Relaxed structures: W2C

In W2C, one C atom in 9 (site 1 of 2) was replaced by B, P or S. All runs used one cell of 27 atoms, in which the atoms and the lattice relaxed.

P substituting for C (site 1 of 2) in W2C (P-31m), 1 in 9, relaxed in PBE (GPAW):
{"group": "R-3m", "cell": {"a": 9.244, "c": 14.364}, "sites": [["C", "6c", 0, 0, 0.3349], ["C", "18g", 0, 0.3327, 0.5], ["P", "3a", 0, 0, 0], ["W", "18h", 0.0757, 0.5378, 0.5886], ["W", "18h", 0.1056, 0.5528, 0.9221], ["W", "18h", 0.1111, 0.2221, 0.5833]]}

S substituting for C (site 1 of 2) in W2C (P-31m), 1 in 9, relaxed in PBE (GPAW):
{"group": "R3m", "cell": {"a": 9.259, "c": 14.202}, "sites": [["C", "3a", 0, 0, 0.3287], ["C", "3a", 0, 0, 0.6647], ["C", "18c", 0.0025, 0.3353, 0.1671], ["S", "3a", 0, 0, 0.0325], ["W", "9b", 0.1069, 0.5535, 0.9174], ["W", "9b", 0.1088, 0.2175, 0.5812], ["W", "9b", 0.1098, 0.5549, 0.5826], ["W", "9b", 0.1997, 0.3993, 0.7438], ["W", "9b", 0.2198, 0.1099, 0.7489], ["W", "9b", 0.2208, 0.1104, 0.4138]]}
